Relaxed structures: HgBi3

In HgBi3, every Bi atom was replaced by Ti or Sb. Each began in the structure of HgBi3, and the atoms and the lattice relaxed within its symmetry.

HgBi3 (Pm-3m), unstable to distortion according to a learned potential, relaxed in LDA (VASP):
{"group": "Pm-3m", "cell": {"a": 4.824}, "sites": [["Bi", "3c", 0, 0.5, 0.5], ["Hg", "1a", 0, 0, 0]]}

HgTi3 (Pm-3m), relaxed in LDA (VASP):
{"group": "Pm-3m", "cell": {"a": 4.037}, "sites": [["Hg", "1a", 0, 0, 0], ["Ti", "3c", 0, 0.5, 0.5]]}

HgSb3 (Pm-3m), unstable to distortion according to a learned potential, relaxed in LDA (VASP):
{"group": "Pm-3m", "cell": {"a": 4.664}, "sites": [["Hg", "1a", 0, 0, 0], ["Sb", "3c", 0, 0.5, 0.5]]}

HgSb3 (Pm-3m), held on the lattice of HgBi3, relaxed in LDA (VASP):
{"group": "Pm-3m", "cell": {"a": 4.824}, "sites": [["Hg", "1a", 0, 0, 0], ["Sb", "3c", 0, 0.5, 0.5]]}
